Tetragonal LiBa2NS from first principles

LiBa2NS was modelled from LiCa2NS (P4/mmm) by replacing Ca by Ba.

r2SCAN: meta-GGA DFT (VASP), gave the structure
PBEsol: plane-wave DFT (VASP), relaxed for itself
PET-OMat-S: machine-learned potential, relaxed for itself
WC: plane-wave DFT with the Wu-Cohen GGA (Quantum ESPRESSO), relaxed for itself

Computing times, on virtual CPUs of a shared Intel Xeon server
Method | k-points | One run
r2SCAN (VASP) | 8×8×9 | not given
PBEsol (VASP) | 8×8×9 | not given
WC (Quantum ESPRESSO) | 8×8×9 | 2.1 min on 4 CPUs
r2SCAN+D3(BJ) (VASP) | 8×8×9 | not given
rMGGAC (VASP) | 8×8×9 | not given
HSE06 (VASP) | 8×8×8 | not given
PET-OMat-S | n/a | under 1 s on 1 CPU
One run is the wall time to compute the 5-atom cell from scratch, at fixed geometry with those k-points, plus any analysis of its bands, orbitals and charges, which differs between methods. HSE06 (VASP) takes its exact exchange from every second k-point along each axis.

A machine-learned potential finds that this structure, once disturbed, distorts and gains at least 8 meV per atom. The formation energy's elemental references include the S8 molecule. Optical values are for the mean permittivity over polarisations, from direct transitions, broadened by 0.1 eV or more, and lack excitons, local fields and phonons. They have a k-mesh of their own (18×18×20), which can leave them a few per cent off. In tests on transparent crystals, the index at 589 nm was typically 11% too high in PBEsol and 6% too high in r2SCAN. In tests on known crystals, the index and extinction at 193 nm were typically 0.1 off, and at times 0.6. The density of states is a broadened average over interpolated bands, and can be 20% or more from the value at the Fermi level itself.

The crystal is tetragonal (P4/mmm). Its primitive cell in POSCAR format:
LiBa2NS
1.0
5.48 0 0
0 5.48 0
0 0 4.0027
Li N S Ba
1 1 1 2
Direct
0 0 0
0 0 0.5
0.5 0.5 0
0 0.5 0.5
0.5 0 0.5

At 0 K, PBEsol finds it unstable, with imaginary vibration at the zone centre (down to 44i cm⁻¹).

Formation energy (eV/atom): r2SCAN gives −1.234, PBEsol gives −1.088, PET-OMat-S gives −0.999, WC gives −1.099
Volume per atom (Å³): r2SCAN gives 24.04, PBEsol gives 23.18, PET-OMat-S gives 24.67, WC gives 23.28
Reflectance at 589 nm (%): r2SCAN gives 18.3, PBEsol gives 21.4
Refractive index at 589 nm: r2SCAN gives 2.44, PBEsol gives 2.65
Extinction coefficient at 193 nm: r2SCAN gives 1.41, PBEsol gives 1.71
Bulk modulus (GPa): PBEsol gives 50, PET-OMat-S gives 44
Density of states at E_F (states/eV per atom): r2SCAN gives 0.09, PBEsol gives 0.18, WC gives 0.18

It has no band gap in r2SCAN, and the states at the Fermi level are mainly N p.